Relaxed structures: GaAl3N4

A uniaxial stress strained GaAl3N4 along [1-100]. Positive strain is tensile. Indices refer to the conventional cell of the ordered crystal (R-3m). On the cubic axes of the simpler crystal in which Al and Ga aren't told apart, [1-100] is of the type <211>. The atoms and the rest of the lattice relaxed, so that the only stress is the imposed one.

GaAl3N4 (R-3m), relaxed in r2SCAN (VASP):
{"group": "R-3m", "cell": {"a": 2.887, "c": 28.313}, "sites": [["Al", "3a", 0, 0, 0], ["Al", "6c", 0, 0, 0.2512], ["Ga", "3b", 0, 0, 0.5], ["N", "6c", 0, 0, 0.1225], ["N", "6c", 0, 0, 0.3744]]}

GaAl3N4 (R-3m), -1.5% uniaxial strain along [1-100], relaxed in r2SCAN (VASP):
{"group": "C2/m", "cell": {"a": 4.925, "b": 2.899, "c": 9.603, "beta": 100.28}, "sites": [["Al", "2a", 0, 0, 0], ["Al", "4i", 0.2481, 0.5, 0.2463], ["Ga", "2d", 0, 0.5, 0.5], ["N", "4i", 0.1224, 0, 0.3675], ["N", "4i", 0.1258, 0.5, 0.8769]]}

GaAl3N4 (R-3m), -1.5% uniaxial strain along [1-100], relaxed in PBEsol (VASP):
{"group": "C2/m", "cell": {"a": 4.935, "b": 2.904, "c": 9.619, "beta": 100.25}, "sites": [["Al", "2a", 0, 0, 0], ["Al", "4i", 0.2483, 0.5, 0.2465], ["Ga", "2d", 0, 0.5, 0.5], ["N", "4i", 0.1227, 0, 0.3678], ["N", "4i", 0.1258, 0.5, 0.8768]]}

GaAl3N4 (R-3m), -0.75% uniaxial strain along [1-100], relaxed in r2SCAN (VASP):
{"group": "C2/m", "cell": {"a": 4.963, "b": 2.893, "c": 9.593, "beta": 100.16}, "sites": [["Al", "2a", 0, 0, 0], ["Al", "4i", 0.2485, 0.5, 0.2463], ["Ga", "2d", 0, 0.5, 0.5], ["N", "4i", 0.1225, 0, 0.3675], ["N", "4i", 0.1257, 0.5, 0.8769]]}

GaAl3N4 (R-3m), -0.75% uniaxial strain along [1-100], relaxed in PBEsol (VASP):
{"group": "C2/m", "cell": {"a": 4.973, "b": 2.898, "c": 9.61, "beta": 100.15}, "sites": [["Al", "2a", 0, 0, 0], ["Al", "4i", 0.2485, 0.5, 0.2466], ["Ga", "2d", 0, 0.5, 0.5], ["N", "4i", 0.1227, 0, 0.3679], ["N", "4i", 0.1257, 0.5, 0.8768]]}

GaAl3N4 (R-3m), +0.75% uniaxial strain along [1-100], relaxed in r2SCAN (VASP):
{"group": "C2/m", "cell": {"a": 5.038, "b": 2.881, "c": 9.574, "beta": 99.84}, "sites": [["Al", "2a", 0, 0, 0], ["Al", "4i", 0.2492, 0.5, 0.2464], ["Ga", "2d", 0, 0.5, 0.5], ["N", "4i", 0.1226, 0, 0.3676], ["N", "4i", 0.1255, 0.5, 0.8769]]}

GaAl3N4 (R-3m), +0.75% uniaxial strain along [1-100], relaxed in PBEsol (VASP):
{"group": "C2/m", "cell": {"a": 5.048, "b": 2.887, "c": 9.59, "beta": 99.86}, "sites": [["Al", "2a", 0, 0, 0], ["Al", "4i", 0.2492, 0.5, 0.2466], ["Ga", "2d", 0, 0.5, 0.5], ["N", "4i", 0.1226, 0, 0.3679], ["N", "4i", 0.1255, 0.5, 0.8768]]}

GaAl3N4 (R-3m), +1.5% uniaxial strain along [1-100], relaxed in r2SCAN (VASP):
{"group": "C2/m", "cell": {"a": 5.075, "b": 2.876, "c": 9.564, "beta": 99.65}, "sites": [["Al", "2a", 0, 0, 0], ["Al", "4i", 0.2496, 0.5, 0.2464], ["Ga", "2d", 0, 0.5, 0.5], ["N", "4i", 0.1227, 0, 0.3676], ["N", "4i", 0.1254, 0.5, 0.8768]]}

GaAl3N4 (R-3m), +1.5% uniaxial strain along [1-100], relaxed in PBEsol (VASP):
{"group": "C2/m", "cell": {"a": 5.085, "b": 2.881, "c": 9.579, "beta": 99.68}, "sites": [["Al", "2a", 0, 0, 0], ["Al", "4i", 0.2496, 0.5, 0.2467], ["Ga", "2d", 0, 0.5, 0.5], ["N", "4i", 0.1225, 0, 0.3679], ["N", "4i", 0.1254, 0.5, 0.8767]]}

GaAl3N4 (R-3m), +1.5% uniaxial strain along [1-100], other dimensions held, relaxed in r2SCAN (VASP):
{"group": "C2/m", "cell": {"a": 5.075, "b": 2.887, "c": 9.588, "beta": 100.16}, "sites": [["Al", "2a", 0, 0, 0], ["Al", "4i", 0.2496, 0.5, 0.2465], ["Ga", "2d", 0, 0.5, 0.5], ["N", "4i", 0.1233, 0, 0.3677], ["N", "4i", 0.1253, 0.5, 0.8768]]}

GaAl3N4 (R-3m), +1.5% uniaxial strain along [1-100], other dimensions held, relaxed in PBEsol (VASP):
{"group": "C2/m", "cell": {"a": 5.085, "b": 2.893, "c": 9.604, "beta": 100.17}, "sites": [["Al", "2a", 0, 0, 0], ["Al", "4i", 0.2497, 0.5, 0.2467], ["Ga", "2d", 0, 0.5, 0.5], ["N", "4i", 0.1233, 0, 0.368], ["N", "4i", 0.1253, 0.5, 0.8767]]}
